Relaxed structures: BaSrPdAl

Films of BaSrPdAl with (11-20) faces were cut to different thicknesses. Each has the bulk's composition, and bare surfaces. Indices refer to the conventional cell of the ordered crystal (R3m). The in-plane lattice was held at the bulk's, and all atoms relaxed.

BaSrPdAl (R3m), relaxed in PBEsol:
{"group": "R3m", "cell": {"a": 4.407, "c": 24.9}, "sites": [["Al", "3a", 0, 0, 0.4235], ["Ba", "3a", 0, 0, 0], ["Pd", "3a", 0, 0, 0.7573], ["Sr", "3a", 0, 0, 0.1736]]}

BaSrPdAl (R3m), relaxed in r2SCAN+D3(BJ):
{"group": "R3m", "cell": {"a": 4.408, "c": 25.632}, "sites": [["Al", "3a", 0, 0, 0.5763], ["Ba", "3a", 0, 0, 0.0005], ["Pd", "3a", 0, 0, 0.2427], ["Sr", "3a", 0, 0, 0.8261]]}

The (11-20) surface of BaSrPdAl (R3m), 4.4 Å film, relaxed in r2SCAN:
8
Lattice="9.0356 0.0941 0 -2.2541 7.3448 0 0 0 15.2041" pbc="T T F"
Al 4.504 7.389 6.088
Ba 7.561 4.114 6.252
Sr 3.529 2.799 6.647
Pd 4.979 5.406 7.466
Pd 6.106 1.734 7.738
Sr 2.402 6.471 8.557
Ba 8.688 0.441 8.952
Al 5.631 3.717 9.116

The (11-20) surface of BaSrPdAl (R3m), 4.4 Å film, relaxed in PBEsol:
8
Lattice="8.6799 0.0024 0 -2.2394 7.297 0 0 0 15.2041" pbc="T T F"
Al 6.296 0.312 6.208
Ba 7.325 3.836 6.334
Sr 3.466 2.5 6.57
Pd 4.719 5.366 7.057
Pd 5.838 1.718 8.147
Sr 2.346 6.149 8.634
Ba 8.445 0.188 8.87
Al 5.176 3.96 8.996

The (11-20) surface of BaSrPdAl (R3m), 4.4 Å film, relaxed in r2SCAN+D3(BJ):
8
Lattice="8.9154 0.0738 0 -2.2401 7.2994 0 0 0 15.2041" pbc="T T F"
Al 4.427 7.33 6.08
Ba 7.473 4.089 6.244
Sr 3.456 2.753 6.629
Pd 4.901 5.356 7.463
Pd 6.021 1.707 7.741
Sr 2.336 6.403 8.575
Ba 8.593 0.439 8.961
Al 5.547 3.68 9.124

The (11-20) surface of BaSrPdAl (R3m), 6.6 Å film, relaxed in r2SCAN:
12
Lattice="9.0356 0.0941 0 -2.2541 7.3448 0 0 0 17.4082" pbc="T T F"
Ba 7.73 3.848 6.265
Sr 3.681 2.512 6.549
Al 6.407 0.533 6.61
Pd 4.885 5.522 6.724
Ba 0.054 0.086 8.704
Pd 6.05 1.857 8.704
Al 5.468 4.283 8.704
Sr 2.467 5.937 8.704
Pd 4.885 5.522 10.684
Al 6.407 0.533 10.798
Sr 3.681 2.512 10.859
Ba 7.73 3.848 11.143

The (11-20) surface of BaSrPdAl (R3m), 6.6 Å film, relaxed in PBEsol:
12
Lattice="8.6799 0.0024 0 -2.2394 7.297 0 0 0 17.4082" pbc="T T F"
Ba 7.407 3.751 6.289
Al 6.157 0.471 6.568
Sr 3.479 2.456 6.554
Pd 4.651 5.415 6.721
Ba 0.046 0.066 8.704
Pd 5.784 1.752 8.704
Al 5.212 4.172 8.704
Sr 2.308 5.866 8.704
Pd 4.651 5.415 10.687
Al 6.157 0.471 10.84
Sr 3.479 2.456 10.854
Ba 7.407 3.751 11.119

The (11-20) surface of BaSrPdAl (R3m), 6.6 Å film, relaxed in r2SCAN+D3(BJ):
12
Lattice="8.9154 0.0738 0 -2.2401 7.2994 0 0 0 17.4082" pbc="T T F"
Ba 7.637 3.832 6.23
Sr 3.602 2.488 6.535
Al 6.318 0.515 6.581
Pd 4.819 5.465 6.722
Ba 0.058 0.105 8.704
Pd 5.945 1.795 8.704
Al 5.407 4.224 8.704
Sr 2.412 5.89 8.704
Pd 4.819 5.465 10.686
Al 6.318 0.515 10.828
Sr 3.602 2.488 10.874
Ba 7.637 3.832 11.178

The (11-20) surface of BaSrPdAl (R3m), 8.8 Å film, relaxed in r2SCAN:
16
Lattice="9.0356 0.0941 0 -2.2541 7.3448 0 0 0 19.6123" pbc="T T F"
Ba 7.595 3.852 6.254
Al 6.436 0.488 6.405
Sr 3.698 2.59 6.589
Pd 4.93 5.506 6.818
Pd 6.047 1.805 8.504
Ba 0.027 0.059 8.585
Sr 2.507 6.05 8.669
Al 5.379 4.282 8.888
Al 6.506 0.609 10.724
Sr 3.634 2.378 10.944
Ba -1.1 3.731 11.027
Pd 4.92 5.477 11.109
Pd 6.057 1.833 12.794
Sr 2.571 6.263 13.023
Al 5.309 4.16 13.207
Ba 8.722 0.179 13.359

The (11-20) surface of BaSrPdAl (R3m), 8.8 Å film, relaxed in PBEsol:
16
Lattice="8.6799 0.0024 0 -2.2394 7.297 0 0 0 19.6123" pbc="T T F"
Ba 7.301 3.757 6.315
Al 6.187 0.425 6.394
Sr 3.486 2.514 6.608
Pd 4.68 5.394 6.811
Pd 5.798 1.728 8.506
Ba 0.037 0.06 8.593
Sr 2.321 5.965 8.67
Al 5.123 4.185 8.889
Al 6.243 0.537 10.724
Sr 3.44 2.316 10.942
Ba -1.082 3.708 11.019
Pd 4.678 5.376 11.106
Pd 5.799 1.746 12.801
Sr 2.366 6.163 13.005
Al 5.068 4.073 13.218
Ba 8.42 0.108 13.297

The (11-20) surface of BaSrPdAl (R3m), 8.8 Å film, relaxed in r2SCAN+D3(BJ):
16
Lattice="8.9154 0.0738 0 -2.2401 7.2994 0 0 0 19.6123" pbc="T T F"
Ba 7.513 3.827 6.242
Al 6.347 0.468 6.388
Sr 3.617 2.555 6.577
Pd 4.852 5.447 6.811
Pd 5.963 1.773 8.501
Ba 0.047 0.078 8.582
Sr 2.437 5.998 8.667
Al 5.301 4.238 8.887
Al 6.421 0.588 10.725
Sr 3.557 2.348 10.946
Ba -1.073 3.727 11.031
Pd 4.843 5.423 11.111
Pd 5.972 1.798 12.802
Sr 2.497 6.204 13.035
Al 5.227 4.118 13.224
Ba 8.633 0.177 13.371

The (11-20) surface of BaSrPdAl (R3m), 11.0 Å film, relaxed in r2SCAN:
20
Lattice="9.0356 0.0941 0 -2.2541 7.3448 0 0 0 21.8164" pbc="T T F"
Ba 7.57 3.848 6.167
Al 6.376 0.565 6.471
Sr 3.664 2.596 6.564
Pd 4.896 5.55 6.788
Ba -0.006 0.027 8.596
Pd 6.037 1.821 8.643
Sr 2.524 6.062 8.72
Al 5.4 4.263 8.793
Al 6.493 0.601 10.908
Sr 3.671 2.353 10.908
Ba -1.007 3.632 10.908
Pd 4.948 5.481 10.908
Al 5.4 4.263 13.023
Sr 2.524 6.062 13.096
Ba -0.006 0.027 13.221
Pd 6.037 1.821 13.173
Pd 4.896 5.55 15.029
Al 6.376 0.565 15.346
Sr 3.664 2.596 15.253
Ba 7.57 3.848 15.65

The (11-20) surface of BaSrPdAl (R3m), 11.0 Å film, relaxed in PBEsol:
20
Lattice="8.6799 0.0024 0 -2.2394 7.297 0 0 0 21.8164" pbc="T T F"
Ba 7.288 3.746 6.266
Al 6.134 0.48 6.47
Sr 3.457 2.522 6.6
Pd 4.656 5.429 6.812
Ba 0.01 0.03 8.636
Pd 5.78 1.74 8.64
Sr 2.334 5.977 8.738
Al 5.146 4.163 8.83
Al 6.213 0.566 10.908
Sr 3.446 2.292 10.908
Ba -0.967 3.622 10.908
Pd 4.687 5.415 10.908
Al 5.146 4.163 12.986
Sr 2.334 5.977 13.078
Ba 0.01 0.03 13.181
Pd 5.78 1.74 13.177
Pd 4.656 5.429 15.004
Sr 3.457 2.522 15.216
Al 6.134 0.48 15.346
Ba 7.288 3.746 15.55

The (11-20) surface of BaSrPdAl (R3m), 11.0 Å film, relaxed in r2SCAN+D3(BJ):
20
Lattice="8.9154 0.0738 0 -2.2401 7.2994 0 0 0 21.8164" pbc="T T F"
Ba 7.494 3.825 6.17
Al 6.289 0.544 6.459
Sr 3.583 2.566 6.563
Pd 4.822 5.494 6.792
Ba 0.016 0.043 8.605
Pd 5.947 1.783 8.643
Sr 2.451 6.008 8.721
Al 5.325 4.216 8.801
Al 6.399 0.587 10.908
Sr 3.585 2.321 10.908
Ba -0.968 3.624 10.908
Pd 4.866 5.431 10.908
Al 5.325 4.216 13.016
Sr 2.451 6.008 13.096
Ba 0.016 0.043 13.212
Pd 5.947 1.783 13.174
Pd 4.822 5.494 15.025
Sr 3.583 2.566 15.254
Al 6.289 0.544 15.357
Ba 7.494 3.825 15.646
